Relaxed structures: WMoCuAl5

One point defect at a time was put into WMoCuAl5: W-on-Al antisite (next to 8 Al and 4 W); Al-on-Cu antisite. The perfect cell has 32 atoms. Its lattice was held, and the atoms relaxed.

A neutral W-on-Al antisite (next to 8 Al and 4 W) in WMoCuAl5 (P4/mmm), 32-atom cell, relaxed in PBEsol (GPAW):
{"group": "I4/mmm", "cell": {"a": 7.517, "c": 16.375}, "sites": [["Al", "2a", 0, 0, 0], ["Al", "4c", 0, 0.5, 0], ["Al", "16n", 0, 0.2488, 0.1308], ["Al", "16n", 0, 0.2504, 0.3702], ["Cu", "8f", 0.25, 0.25, 0.25], ["Mo", "4d", 0, 0.5, 0.25], ["Mo", "4e", 0, 0, 0.2512], ["W", "2b", 0, 0, 0.5], ["W", "8h", 0.2485, 0.2485, 0]]}

A neutral Al-on-Cu antisite in WMoCuAl5 (P4/mmm), 32-atom cell, relaxed in PBEsol (GPAW):
{"group": "I4/mmm", "cell": {"a": 7.517, "c": 16.375}, "sites": [["Al", "2a", 0, 0, 0], ["Al", "8f", 0.25, 0.25, 0.25], ["Al", "16n", 0, 0.2495, 0.3817], ["Al", "16n", 0, 0.2537, 0.1229], ["Cu", "2b", 0, 0, 0.5], ["Cu", "4c", 0, 0.5, 0], ["Mo", "8h", 0.2435, 0.2435, 0], ["W", "4d", 0, 0.5, 0.25], ["W", "4e", 0, 0, 0.2514]]}
